Relaxed structures: Hg3Zn5S4Se4

One point defect at a time was put into Hg3Zn5S4Se4: Hg-on-Zn antisite (site 2 of 5); Hg-on-Zn antisite (site 4 of 5); Se vacancy (site 2 of 4). The perfect cell has 32 atoms. Its lattice was held, and the atoms relaxed.

Hg3Zn5S4Se4 (Pm), relaxed in r2SCAN (VASP):
{"group": "Pm", "cell": {"a": 9.614, "b": 4.023, "c": 9.695, "beta": 92.8}, "sites": [["Hg", "1a", 0.4096, 0, 0.5924], ["Hg", "1a", 0.8274, 0, 0.6636], ["Hg", "1b", 0.0829, 0.5, 0.4078], ["S", "1a", 0.1514, 0, 0.9873], ["S", "1a", 0.2436, 0, 0.3789], ["S", "1b", 0.3955, 0.5, 0.7567], ["S", "1b", 0.4672, 0.5, 0.1424], ["Se", "1a", 0.6445, 0, 0.4534], ["Se", "1a", 0.7179, 0, 0.9103], ["Se", "1b", 0.0063, 0.5, 0.6645], ["Se", "1b", 0.8859, 0.5, 0.2104], ["Zn", "1a", 0.3343, 0, 0.1621], ["Zn", "1a", 0.9257, 0, 0.073], ["Zn", "1b", 0.1807, 0.5, 0.8584], ["Zn", "1b", 0.5737, 0.5, 0.9302], ["Zn", "1b", 0.6533, 0.5, 0.3087]]}

Hg3Zn5S4Se4 (Pm), relaxed in PBEsol (VASP):
{"group": "Pm", "cell": {"a": 9.566, "b": 4.0, "c": 9.62, "beta": 92.88}, "sites": [["Hg", "1a", 0.0847, 0, 0.4063], ["Hg", "1b", 0.4107, 0.5, 0.5934], ["Hg", "1b", 0.829, 0.5, 0.6638], ["S", "1a", 0.3946, 0, 0.7561], ["S", "1a", 0.4667, 0, 0.1421], ["S", "1b", 0.151, 0.5, 0.9877], ["S", "1b", 0.2439, 0.5, 0.3798], ["Se", "1a", 0.0063, 0, 0.6633], ["Se", "1a", 0.8852, 0, 0.2108], ["Se", "1b", 0.6441, 0.5, 0.4545], ["Se", "1b", 0.7177, 0.5, 0.9094], ["Zn", "1a", 0.1801, 0, 0.859], ["Zn", "1a", 0.5736, 0, 0.9295], ["Zn", "1a", 0.6525, 0, 0.3092], ["Zn", "1b", 0.335, 0.5, 0.1625], ["Zn", "1b", 0.9251, 0.5, 0.0726]]}

A neutral Hg-on-Zn antisite (site 2 of 5) in Hg3Zn5S4Se4 (Pm), 32-atom cell, relaxed in r2SCAN (VASP):
32
Lattice="0 -8.0452 0 9.6139 0 0.0142 -0.4887 -4.0226 9.6831" pbc="T T T"
S 1.439 -6.155 0.004
S 1.439 -1.89 0.004
Zn 8.827 -6.077 0.738
Zn 8.827 -1.968 0.738
S 4.424 -4.023 1.336
S 4.449 -8.045 1.416
Zn 3.176 -6.044 1.618
Zn 3.176 -2.002 1.618
Se 8.409 -4.023 2.013
Se 8.379 -8.045 2.094
Zn 6.129 -4.023 2.941
Zn 6.125 -8.045 3.053
S 2.163 -6 3.689
S 2.163 -2.045 3.689
Hg 0.675 -8.045 3.881
Hg 0.54 -4.023 3.932
Se 5.965 -5.996 4.373
Se 5.965 -2.049 4.373
Hg 3.66 -10.106 5.737
Hg 3.66 -5.985 5.737
Se 9.213 -8.045 6.293
Hg 7.599 -10.122 6.418
Hg 7.599 -5.968 6.418
Se -0.229 -4.023 6.445
S 3.593 -8.045 7.234
S 3.424 -4.023 7.368
Hg 1.267 -8.045 8.298
Zn 1.319 -4.023 8.36
Se 6.47 -10.075 8.817
Se 6.47 -6.015 8.817
Zn 5.114 -8.045 8.986
Zn 5.06 -4.023 9.036

A neutral Hg-on-Zn antisite (site 2 of 5) in Hg3Zn5S4Se4 (Pm), 32-atom cell, relaxed in PBEsol (VASP):
32
Lattice="0 -8.0002 0 9.5664 0 0.0088 -0.4916 -4.0001 9.607" pbc="T T T"
Zn 8.789 -6.036 0.734
Zn 8.789 -1.965 0.734
S 4.384 -4 1.326
S 4.417 -8 1.395
Zn 3.149 -6.015 1.598
Zn 3.149 -1.985 1.598
Se 8.361 -4 2.005
Se 8.333 -8 2.076
Zn 6.082 -4 2.915
Zn 6.082 -8 3.021
S 2.15 -5.975 3.667
S 2.15 -2.025 3.667
Hg 0.667 -8 3.854
Hg 0.571 -4 3.887
Se 5.936 -5.964 4.342
Se 5.936 -2.037 4.342
Hg 3.659 -10.049 5.692
Hg 3.659 -5.952 5.692
Se 9.162 -8 6.241
Hg 7.568 -10.064 6.375
Hg 7.568 -5.937 6.375
Se -0.236 -4 6.376
S 3.564 -8 7.171
S 3.4 -4 7.295
Hg 1.267 -8 8.232
Zn 1.302 -4 8.278
Se 6.432 -10.015 8.747
Se 6.432 -5.985 8.747
Zn 5.073 -8 8.922
Zn 5.033 -4 8.954
S 0.937 -10.118 9.6
S 0.937 -5.882 9.6

A neutral Hg-on-Zn antisite (site 4 of 5) in Hg3Zn5S4Se4 (Pm), 32-atom cell, relaxed in r2SCAN (VASP):
32
Lattice="0 -8.0452 0 9.6139 0 0.0142 -0.4887 -4.0226 9.6831" pbc="T T T"
Zn 8.872 -6.004 0.685
Zn 8.872 -2.041 0.685
S 4.284 -8.045 1.265
S 4.43 -4.023 1.378
Zn 3.114 -6.005 1.559
Zn 3.114 -2.041 1.559
Se 8.587 -8.045 1.978
Se 8.402 -4.023 2.047
Hg 6.144 -8.045 2.992
Zn 6.124 -4.023 2.996
S 2.168 -6.012 3.666
S 2.168 -2.033 3.666
Hg 0.576 -4.023 3.937
Hg 0.658 -8.045 3.971
Se 5.968 -5.913 4.518
Se 5.968 -2.132 4.518
Hg 3.614 -10.078 5.755
Hg 3.614 -6.012 5.755
Se -0.284 -8.045 6.413
Hg 7.667 -10.097 6.501
Hg 7.667 -5.994 6.501
Se -0.206 -4.023 6.451
S 3.427 -8.045 7.31
S 3.408 -4.023 7.343
Zn 1.313 -8.045 8.268
Zn 1.326 -4.023 8.369
Se 6.438 -10.055 8.847
Se 6.438 -6.036 8.847
Zn 5.043 -8.045 8.991
Zn 5.053 -4.023 8.985
S 0.967 -10.022 9.537
S 0.967 -6.069 9.537

A neutral Hg-on-Zn antisite (site 4 of 5) in Hg3Zn5S4Se4 (Pm), 32-atom cell, relaxed in PBEsol (VASP):
32
Lattice="0 -8.0002 0 9.5664 0 0.0088 -0.4916 -4.0001 9.607" pbc="T T T"
Zn 8.825 -5.969 0.684
Zn 8.825 -2.031 0.684
S 4.256 -8 1.254
S 4.391 -4 1.36
Zn 3.089 -5.973 1.541
Zn 3.089 -2.027 1.541
Se 8.531 -8 1.968
Se 8.35 -4 2.037
Hg 6.101 -8 2.967
Zn 6.074 -4 2.967
S 2.158 -5.978 3.645
S 2.158 -2.022 3.645
Hg 0.674 -8 3.925
Hg 0.595 -4 3.893
Se 5.94 -5.882 4.485
Se 5.94 -2.118 4.485
Hg 3.614 -10.02 5.713
Hg 3.614 -5.98 5.713
Se -0.285 -8 6.349
Se -0.209 -4 6.384
Hg 7.64 -10.038 6.454
Hg 7.64 -5.962 6.454
S 3.403 -8 7.242
S 3.381 -4 7.274
Zn 1.3 -8 8.201
Zn 1.311 -4 8.298
Se 6.401 -9.999 8.771
Se 6.401 -6.001 8.771
Zn 5.012 -8 8.919
Zn 5.019 -4 8.91
S 0.95 -9.967 9.458
S 0.95 -6.033 9.458

A neutral Se vacancy (site 2 of 4) in Hg3Zn5S4Se4 (Pm), 32-atom cell, relaxed in r2SCAN (VASP):
31
Lattice="0 -8.0452 0 9.6139 0 0.0142 -0.4887 -4.0226 9.6831" pbc="T T T"
Zn 8.773 -6.034 0.679
Zn 8.833 -2.011 0.793
S 4.409 -8.044 1.392
S 4.409 -4.024 1.392
Zn 3.064 -6.034 1.564
Zn 3.106 -2.011 1.629
Se 8.494 -7.999 2.164
Se 8.494 -4.069 2.164
Zn 6.206 -8.4 2.773
Zn 6.206 -3.668 2.773
S 2.353 -6.034 3.755
S 2.215 -2.011 3.778
Hg 0.736 -8.049 4.196
Hg 0.736 -4.019 4.196
Se 5.926 -2.011 4.502
Hg 4.497 -6.034 5.119
Hg 3.538 -10.057 6.109
Hg 6.981 -6.034 6.126
Hg 7.839 -10.057 6.451
Se 9.145 -7.809 6.499
Se 9.145 -4.259 6.499
S 3.381 -7.869 7.281
S 3.381 -4.199 7.281
Zn 1.288 -7.992 8.294
Zn 1.288 -4.076 8.294
Se 6.395 -10.057 8.782
Se 6.456 -6.034 8.89
Zn 4.997 -8.019 8.954
Zn 4.997 -4.049 8.954
S 0.929 -10.057 9.526
S 0.942 -6.034 9.637

A neutral Se vacancy (site 2 of 4) in Hg3Zn5S4Se4 (Pm), 32-atom cell, relaxed in PBEsol (VASP) (doubtful: a reported test of magnetic order or of stability may not show what is said of it):
31
Lattice="0 -8.0002 0 9.5664 0 0.0088 -0.4916 -4.0001 9.607" pbc="T T T"
Zn 8.742 -6 0.667
Zn 8.801 -2 0.787
S 4.38 -7.998 1.377
S 4.38 -4.002 1.377
Zn 3.053 -6 1.552
Zn 3.085 -2 1.614
Se 8.45 -7.955 2.143
Se 8.45 -4.046 2.143
Zn 6.162 -8.346 2.769
Zn 6.162 -3.655 2.769
S 2.328 -6 3.732
S 2.191 -2 3.752
Hg 0.725 -7.992 4.137
Hg 0.725 -4.008 4.137
Se 5.915 -2 4.496
Hg 4.416 -6 5.168
Hg 3.56 -10 6.001
Hg 6.931 -6 6.087
Hg 7.834 -10 6.431
Se 9.09 -7.743 6.428
Se 9.09 -4.257 6.428
S 3.366 -7.832 7.205
S 3.366 -4.168 7.205
Zn 1.275 -7.951 8.21
Zn 1.275 -4.049 8.21
Se 6.362 -10 8.708
Se 6.423 -6 8.818
Zn 4.968 -7.974 8.879
Zn 4.968 -4.026 8.879
S 0.924 -10 9.441
S 0.936 -6 9.547
